Relaxed structures: In5N3P2

In In5N3P2, every In atom was replaced by Al or Ga. Each began in the structure of In5N3P2, and the atoms and the lattice relaxed within its symmetry.

In5N3P2 (R3m), relaxed in HSE06:
{"group": "R3m", "cell": {"a": 3.758, "c": 46.931}, "sites": [["In", "3a", 0, 0, 0.0035], ["In", "3a", 0, 0, 0.1992], ["In", "3a", 0, 0, 0.3958], ["In", "3a", 0, 0, 0.611], ["In", "3a", 0, 0, 0.7883], ["N", "3a", 0, 0, 0.3499], ["N", "3a", 0, 0, 0.7424], ["N", "3a", 0, 0, 0.9574], ["P", "3a", 0, 0, 0.1458], ["P", "3a", 0, 0, 0.5566]]}

In5N3P2 (R3m), relaxed in HISS:
{"group": "R3m", "cell": {"a": 3.733, "c": 46.549}, "sites": [["In", "3a", 0, 0, 0.0035], ["In", "3a", 0, 0, 0.1993], ["In", "3a", 0, 0, 0.3959], ["In", "3a", 0, 0, 0.6108], ["In", "3a", 0, 0, 0.7884], ["N", "3a", 0, 0, 0.3499], ["N", "3a", 0, 0, 0.7425], ["N", "3a", 0, 0, 0.9574], ["P", "3a", 0, 0, 0.1458], ["P", "3a", 0, 0, 0.5565]]}

Al5N3P2 (R3m), relaxed in PBEsol:
{"group": "R3m", "cell": {"a": 3.348, "c": 42.79}, "sites": [["Al", "3a", 0, 0, 0.004], ["Al", "3a", 0, 0, 0.1989], ["Al", "3a", 0, 0, 0.3946], ["Al", "3a", 0, 0, 0.6136], ["Al", "3a", 0, 0, 0.7849], ["N", "3a", 0, 0, 0.3503], ["N", "3a", 0, 0, 0.7407], ["N", "3a", 0, 0, 0.9596], ["P", "3a", 0, 0, 0.1447], ["P", "3a", 0, 0, 0.5586]]}

Al5N3P2 (R3m), relaxed in HSE06:
{"group": "R3m", "cell": {"a": 3.371, "c": 42.449}, "sites": [["Al", "3a", 0, 0, 0.2143], ["Al", "3a", 0, 0, 0.3871], ["Al", "3a", 0, 0, 0.6051], ["Al", "3a", 0, 0, 0.8007], ["Al", "3a", 0, 0, 0.9962], ["N", "3a", 0, 0, 0.0406], ["N", "3a", 0, 0, 0.2589], ["N", "3a", 0, 0, 0.6496], ["P", "3a", 0, 0, 0.4421], ["P", "3a", 0, 0, 0.8555]]}

Al5N3P2 (R3m), relaxed in HISS:
{"group": "R3m", "cell": {"a": 3.358, "c": 42.279}, "sites": [["Al", "3a", 0, 0, 0.0038], ["Al", "3a", 0, 0, 0.1994], ["Al", "3a", 0, 0, 0.3948], ["Al", "3a", 0, 0, 0.6128], ["Al", "3a", 0, 0, 0.7858], ["N", "3a", 0, 0, 0.3505], ["N", "3a", 0, 0, 0.7412], ["N", "3a", 0, 0, 0.9594], ["P", "3a", 0, 0, 0.1444], ["P", "3a", 0, 0, 0.5578]]}

Ga5N3P2 (R3m), relaxed in HSE06:
{"group": "R3m", "cell": {"a": 3.445, "c": 42.769}, "sites": [["Ga", "3a", 0, 0, 0.2121], ["Ga", "3a", 0, 0, 0.3888], ["Ga", "3a", 0, 0, 0.6043], ["Ga", "3a", 0, 0, 0.8007], ["Ga", "3a", 0, 0, 0.9964], ["N", "3a", 0, 0, 0.0419], ["N", "3a", 0, 0, 0.2576], ["N", "3a", 0, 0, 0.6497], ["P", "3a", 0, 0, 0.4436], ["P", "3a", 0, 0, 0.8548]]}

Ga5N3P2 (R3m), relaxed in HISS:
{"group": "R3m", "cell": {"a": 3.421, "c": 42.462}, "sites": [["Ga", "3a", 0, 0, 0.212], ["Ga", "3a", 0, 0, 0.3889], ["Ga", "3a", 0, 0, 0.6042], ["Ga", "3a", 0, 0, 0.8007], ["Ga", "3a", 0, 0, 0.9965], ["N", "3a", 0, 0, 0.0419], ["N", "3a", 0, 0, 0.2576], ["N", "3a", 0, 0, 0.6497], ["P", "3a", 0, 0, 0.4437], ["P", "3a", 0, 0, 0.8549]]}
